Relaxed structures: TiWO5

Biaxial strain was applied to TiWO5 in the (001) plane. Positive strain is tensile. Indices refer to the conventional cell of the ordered crystal (Pmn21). The atoms and the rest of the lattice relaxed, so that the only stress is the imposed one.

TiWO5 (Pmn21), -1.6% biaxial strain in the (001) plane, relaxed in PBE:
{"group": "Pmn2_1", "cell": {"a": 3.741, "b": 3.877, "c": 12.833}, "sites": [["O", "2a", 0, 0.0023, 0.3058], ["O", "2a", 0, 0.0137, 0.0087], ["O", "2a", 0, 0.4984, 0.857], ["O", "2a", 0, 0.5209, 0.151], ["O", "2a", 0, 0.9964, 0.6736], ["Ti", "2a", 0, 0.0601, 0.8553], ["W", "2a", 0, 0.0656, 0.1485]]}

TiWO5 (Pmn21), -0.8% biaxial strain in the (001) plane, relaxed in PBE:
{"group": "Pmn2_1", "cell": {"a": 3.771, "b": 3.908, "c": 12.741}, "sites": [["O", "2a", 0, 0.0017, 0.3066], ["O", "2a", 0, 0.0142, 0.0087], ["O", "2a", 0, 0.4969, 0.8554], ["O", "2a", 0, 0.5216, 0.1514], ["O", "2a", 0, 0.9914, 0.6735], ["Ti", "2a", 0, 0.0637, 0.8548], ["W", "2a", 0, 0.071, 0.1496]]}

TiWO5 (Pmn21), +0.8% biaxial strain in the (001) plane, relaxed in PBE:
{"group": "Pmn2_1", "cell": {"a": 3.832, "b": 3.971, "c": 12.574}, "sites": [["O", "2a", 0, 0.0001, 0.3081], ["O", "2a", 0, 0.0139, 0.0088], ["O", "2a", 0, 0.4934, 0.853], ["O", "2a", 0, 0.5215, 0.152], ["O", "2a", 0, 0.9828, 0.6736], ["Ti", "2a", 0, 0.0699, 0.8534], ["W", "2a", 0, 0.0799, 0.1512]]}

TiWO5 (Pmn21), +1.6% biaxial strain in the (001) plane, relaxed in PBE:
{"group": "Pmn2_1", "cell": {"a": 3.862, "b": 4.003, "c": 12.497}, "sites": [["O", "2a", 0, 0.0133, 0.0088], ["O", "2a", 0, 0.4915, 0.8521], ["O", "2a", 0, 0.5208, 0.1522], ["O", "2a", 0, 0.9791, 0.6737], ["O", "2a", 0, 0.9991, 0.3087], ["Ti", "2a", 0, 0.0724, 0.8526], ["W", "2a", 0, 0.0836, 0.1519]]}

TiWO5 (Pmn21), +1.6% biaxial strain in the (001) plane, other dimensions held, relaxed in PBE:
{"group": "Pmn2_1", "cell": {"a": 3.862, "b": 4.003, "c": 12.655}, "sites": [["O", "2a", 0, 0.0131, 0.0094], ["O", "2a", 0, 0.4881, 0.8533], ["O", "2a", 0, 0.5176, 0.152], ["O", "2a", 0, 0.9815, 0.6737], ["O", "2a", 0, 0.9998, 0.3073], ["Ti", "2a", 0, 0.069, 0.8532], ["W", "2a", 0, 0.0799, 0.1511]]}
